TaVCo6 (Cmmm)

This crystal was built from VNi3 (I4/mmm) by replacing Ni by Co, then making a 1 + 1 superlattice of V and Ta (110) planes.

How was it computed?
PBEsol: plane-wave DFT (VASP), gave the structure
MACE-MPA-0: machine-learned potential, relaxed for itself

Computing times, on virtual CPUs of a shared server
Method | k-points | One run
PBEsol (VASP) | 9×9×8 | 3 min on 8 CPUs
MACE-MPA-0 | n/a | under 1 s on 1 CPU
One run is the wall time to compute the 8-atom cell from scratch, at fixed geometry with those k-points, plus any analysis of its bands, orbitals and charges, which differs between methods.

The density of states is a broadened average over interpolated bands, and can be 20% or more from the value at the Fermi level itself. The spins were started parallel, and another order may lie lower.

Where are the atoms?
The crystal is orthorhombic (Cmmm). Its primitive cell in extended XYZ format, in Å:
8
Lattice="1.4838 -4.0944 0 -4.355 -0.0086 0 0 0 -5.0233" pbc="T T T"
Ta 0 0 0
V -1.436 -2.051 -2.512
Co 0.742 -2.047 -3.718
Co -2.177 -0.004 -1.305
Co -2.177 -0.004 -3.718
Co 0.742 -2.047 -1.305
Co -1.436 -2.051 0
Co 0 0 -2.512

What does the calculation predict?
Property | PBEsol | MACE-MPA-0
Formation energy (eV/atom) | −0.152 | −0.111
Spin moment per atom (μB) | 0.51 | n/a
Volume per atom (Å³) | 11.20 | 11.80
Bulk modulus (GPa) | n/a | 209
Density of states within 0.4 eV of E_F (states/eV per atom) | 1.18 | n/a

It has no band gap in PBEsol, and the states at the Fermi level are mainly Co d.

What is known of its stability?
At 0 K, MACE-MPA-0 finds no imaginary vibration in a supercell of 64 atoms.